Relaxed structures: K2Hg3Ge2S8

In K2Hg3Ge2S8, every S atom was replaced by Se or Te. Each began in the structure of K2Hg3Ge2S8, and the atoms and the lattice relaxed within its symmetry.

K2Hg3Ge2Se8 (C2), held on the lattice of K2Hg3Ge2S8, relaxed in PBE (VASP):
{"group": "C2", "cell": {"a": 9.838, "b": 8.677, "c": 9.879, "beta": 94.69}, "sites": [["Ge", "4c", 0.2382, 0.3378, 0.2642], ["Hg", "2a", 0, 0.4845, 0], ["Hg", "2b", 0, 0.1489, 0.5], ["Hg", "2b", 0, 0.6322, 0.5], ["K", "4c", 0.2233, 0.8486, 0.2278], ["Se", "4c", 0.0327, 0.1927, 0.2403], ["Se", "4c", 0.0664, 0.6802, 0.7524], ["Se", "4c", 0.2452, 0.9755, 0.5322], ["Se", "4c", 0.2487, 0.0004, 0.9301]]}
